Tetragonal Sn2Cd2SeTe3 from first principles

This crystal was modelled from Sn2Ge2SeTe3 (I4/mmm; itself made from GeTe by substitution) by replacing Ge by Cd.

VASP relaxed the cell in r2SCAN, with PBE PAW potentials (Se, Cd, Sn_d, Te), a 500 eV cutoff, Gaussian smearing of 0.1 eV. A copy was also relaxed with PBEsol (VASP) and the machine-learned potential PET-OMAD-S.

Computing times, on virtual CPUs of a shared Intel Xeon server
Method | k-points | One run
r2SCAN (VASP) | 8×8×8 | 4.9 min on 16 CPUs
PBEsol (VASP) | 8×8×8 | 3.4 min on 2 CPUs
PET-OMAD-S | n/a | under 1 s on 1 CPU
One run is the wall time to compute the 8-atom cell from scratch, at fixed geometry with those k-points, plus any analysis of its bands, orbitals and charges, which differs between methods.

A machine-learned potential finds that this structure, once disturbed, distorts and gains at least 10 meV per atom. The density of states is a broadened average over interpolated bands, and can be 20% or more from the value at the Fermi level itself.

Property | Method and value
Formation energy (eV/atom) | r2SCAN gives −0.363, PBEsol gives −0.308, PET-OMAD-S gives −0.313
Volume per atom (Å³) | r2SCAN gives 28.85, PBEsol gives 27.79, PET-OMAD-S gives 27.65
Bulk modulus (GPa) | PET-OMAD-S gives 48
Density of states at E_F (states/eV per atom) | r2SCAN gives 0.20, PBEsol gives 0.25

It has no band gap in r2SCAN.

At 0 K, PET-OMAD-S finds it unstable, with imaginary vibration at the zone centre (down to 49i cm⁻¹).

The crystal is tetragonal (I4/mmm). Its primitive cell in extended XYZ format, in Å:
8
Lattice="-3.0561 3.0561 6.1783 3.0561 -3.0561 6.1783 3.0561 3.0561 -6.1783" pbc="T T T"
Cd 0 0 2.947
Cd 0 0 9.409
Se 0 0 0
Sn 0 3.056 0
Sn 3.056 0 0
Te 3.056 0 3.089
Te 0 3.056 3.089
Te 0 0 6.178